Monoclinic K2Ag2SiGeO6 from first principles

This crystal was built from KAgSiO3 (C2/c; itself made from KNaTiO3 by substitution) by replacing 50% of the Si by Ge in an ordered pattern.

Our DFT code relaxed the cell in PBEsol, with our DFT code's soft PAW datasets, plane waves to 420 eV, Gaussian smearing of 0.02 eV. That geometry also served for the hybrid PBE0@PBE (GPAW). A copy was also relaxed with the machine-learned potential SevenNet-l3i5.

Computing times, on virtual CPUs of a shared Intel Xeon (Granite Rapids) server
Method | k-points | One run
PBEsol (our DFT code) | 5×5×5 | 2.1 min on 1 CPU
r2SCAN (our DFT code) | 5×5×5 | 82 s on 1 CPU
PBE0@PBE (GPAW) | 3×3×3 | not given
SevenNet-l3i5 | n/a | under 1 s on 1 CPU
One run is the wall time to compute the 12-atom cell from scratch, at fixed geometry with those k-points, plus any analysis of its bands, orbitals and charges, which differs between methods.

data_K2Ag2SiGeO6
_symmetry_space_group_name_H-M 'C2'
_symmetry_Int_Tables_number 5
_cell_length_a 6.151
_cell_length_b 11.129
_cell_length_c 5.187
_cell_angle_alpha 90
_cell_angle_beta 96.65
_cell_angle_gamma 90
loop_
_atom_site_label
_atom_site_fract_x
_atom_site_fract_y
_atom_site_fract_z
O1 0.3258 0.5294 0.1566
O2 0.3223 0.4639 0.6766
O3 0 0.8007 0
O4 0 0.2101 0.5
Ge1 0 0.0554 0.5
Si1 0 0.9449 0
K1 0 0.2548 0
K2 0 0.7492 0.5
Ag1 0 0.5564 0
Ag2 0 0.4418 0.5

Property | Method and value
Band gap (eV) | PBEsol gives 1.23, PBE0@PBE gives 3.41
Formation energy (eV/atom) | PBEsol gives −1.559, SevenNet-l3i5 gives −1.539
Volume per atom (Å³) | PBEsol gives 14.69, SevenNet-l3i5 gives 16.28
Harmonic-mean electron mass (m_e) | PBEsol gives 0.392
Harmonic-mean hole mass (m_e) | PBEsol gives 1.10

In PBEsol the gap is indirect; the valence edge is mainly Ag d and O p.

At 0 K, PBEsol finds it unstable, with imaginary vibration at the zone centre (down to 38i cm⁻¹), though r2SCAN in our DFT code finds no imaginary vibration at the zone centre.